Relaxed structures: Al4AsSb3

The amount of Pb in Al4AsSb3 was varied, by putting it in place of one Al atom in cells of 32, 16 and 8 atoms. In each cell the atoms and the lattice relaxed.

Pb substituting for Al in Al4AsSb3 (I-42m), 6.25% Pb, relaxed in r2SCAN (VASP):
32
Lattice="6.0898 -6.0898 0 -6.1162 -6.1162 -0.0235 -6.1265 -0.0366 -12.1882" pbc="T T T"
Sb -6.117 -12.207 -12.132
As -3.119 -9.209 -12.141
Al -4.531 -4.531 -10.833
Al -4.533 -10.622 -10.656
Al -7.743 -7.743 -10.726
Al -1.649 -7.739 -10.735
Sb -3.129 -6.107 -9.228
Sb -6.107 -3.129 -9.228
Sb -6.155 -9.178 -9.118
Sb -9.178 -6.155 -9.118
Al -4.698 -7.527 -7.606
Al -7.527 -4.698 -7.606
Al -1.545 -4.7 -7.616
Al -4.7 -1.545 -7.616
Sb -2.939 -9.029 -6.253
As -0.213 -6.303 -6.284
As -6.117 -6.117 -6.103
Sb -3.073 -3.073 -6.096
Pb 1.415 -4.675 -4.666
Al -1.478 -7.568 -4.619
Al -4.676 -4.676 -4.644
Al -1.451 -1.451 -4.644
Sb -0.006 -9.156 -3.062
Sb -3.067 -6.096 -3.062
Sb 3.18 -6.198 -2.892
Sb -0.109 -2.909 -2.892
Al -1.568 -10.584 -1.437
Al 1.593 -7.752 -1.441
Al -4.494 -7.658 -1.437
Al -1.662 -4.497 -1.441
As -3.045 -9.134 -0.035
Sb -0.03 -6.12 -0.044

Pb substituting for Al in Al4AsSb3 (I-42m), 6.25% Pb, relaxed in PBEsol (VASP):
32
Lattice="6.0798 -6.0798 0 -6.105 -6.105 -0.0211 -6.1136 -0.0338 -12.1537" pbc="T T T"
Sb -6.104 -12.184 -12.093
As -3.111 -9.191 -12.104
Al -4.522 -4.522 -10.809
Al -7.727 -7.727 -10.692
Al -1.643 -7.723 -10.704
Al -4.523 -10.603 -10.619
Sb -3.123 -6.094 -9.204
Sb -6.094 -3.123 -9.204
Sb -6.144 -9.161 -9.087
Sb -9.161 -6.144 -9.087
Al -4.689 -7.511 -7.585
Al -7.511 -4.689 -7.585
Al -1.543 -4.691 -7.593
Al -4.691 -1.543 -7.593
As -0.202 -6.282 -6.251
Sb -2.925 -9.005 -6.24
As -6.105 -6.105 -6.084
Sb -3.068 -3.068 -6.079
Pb 1.423 -4.656 -4.656
Al -1.473 -7.552 -4.592
Al -4.667 -4.667 -4.631
Al -1.451 -1.451 -4.636
Sb -0.003 -9.144 -3.051
Sb -3.064 -6.083 -3.051
Sb 3.173 -6.188 -2.888
Sb -0.108 -2.907 -2.888
Al -1.563 -10.568 -1.431
Al 1.589 -7.739 -1.436
Al -4.489 -7.643 -1.431
Al -1.659 -4.491 -1.436
As -3.037 -9.117 -0.036
Sb -0.032 -6.112 -0.045

Pb substituting for Al in Al4AsSb3 (I-42m), 12.5% Pb, relaxed in r2SCAN (VASP):
16
Lattice="3.0531 3.0531 -6.1172 3.1002 3.1002 6.1643 6.1373 -6.1373 0" pbc="T T T"
As 6.121 -0.016 -6.089
Sb 5.973 -2.887 -2.932
Sb 3.25 -0.164 -2.932
Al 7.729 -1.576 -1.455
Al 4.561 1.592 -1.455
Sb 0.105 0.105 -0.132
As 2.934 2.934 -0.149
Sb 6.168 0.031 0.057
Al 4.535 -1.603 1.494
Al 1.614 1.614 1.469
Al 7.775 1.638 1.466
Pb 4.521 4.521 1.568
Sb 6.164 -3.049 3.075
Sb 3.089 0.026 3.075
Al 7.573 -1.405 4.692
Al 4.733 1.436 4.692

Pb substituting for Al in Al4AsSb3 (I-42m), 12.5% Pb, relaxed in PBEsol (VASP):
16
Lattice="3.0508 3.0508 -6.1034 3.0902 3.0902 6.1427 6.1239 -6.1239 0" pbc="T T T"
As 6.114 -0.01 -6.079
Sb 5.97 -2.893 -2.934
Sb 3.231 -0.154 -2.934
Al 7.71 -1.576 -1.447
Al 4.548 1.586 -1.447
Sb 0.123 0.123 -0.148
As 2.934 2.934 -0.13
Sb 6.146 0.022 0.056
Al 4.52 -1.604 1.49
Al 1.611 1.611 1.481
Al 7.756 1.632 1.451
Pb 4.532 4.532 1.535
Sb 6.14 -3.048 3.072
Sb 3.076 0.016 3.072
Al 7.551 -1.405 4.67
Al 4.719 1.427 4.67

Pb substituting for Al in Al4AsSb3 (I-42m), 25% Pb, relaxed in r2SCAN (VASP):
8
Lattice="6.2367 0.0685 0.0601 0.0685 6.2367 0.0601 3.1445 -3.0236 6.2283" pbc="T T T"
Al 1.663 1.663 1.509
Pb 4.651 4.651 1.573
Sb 3.033 0.233 3.276
Sb 6.469 3.102 3.336
Al 7.738 -1.358 4.787
Al 4.811 1.57 4.787
Sb 3.301 -2.867 6.145
As 6.125 -0.043 6.149

Pb substituting for Al in Al4AsSb3 (I-42m), 25% Pb, relaxed in PBEsol (VASP):
8
Lattice="6.2134 0.0674 0.0558 0.0674 6.2134 0.0558 3.129 -3.0169 6.2165" pbc="T T T"
Al 1.654 1.654 1.505
Pb 4.638 4.638 1.564
Sb 3.018 0.221 3.266
Sb 6.435 3.085 3.322
Al 7.702 -1.359 4.772
Al 4.787 1.556 4.772
Sb 3.284 -2.862 6.126
As 6.11 -0.036 6.146
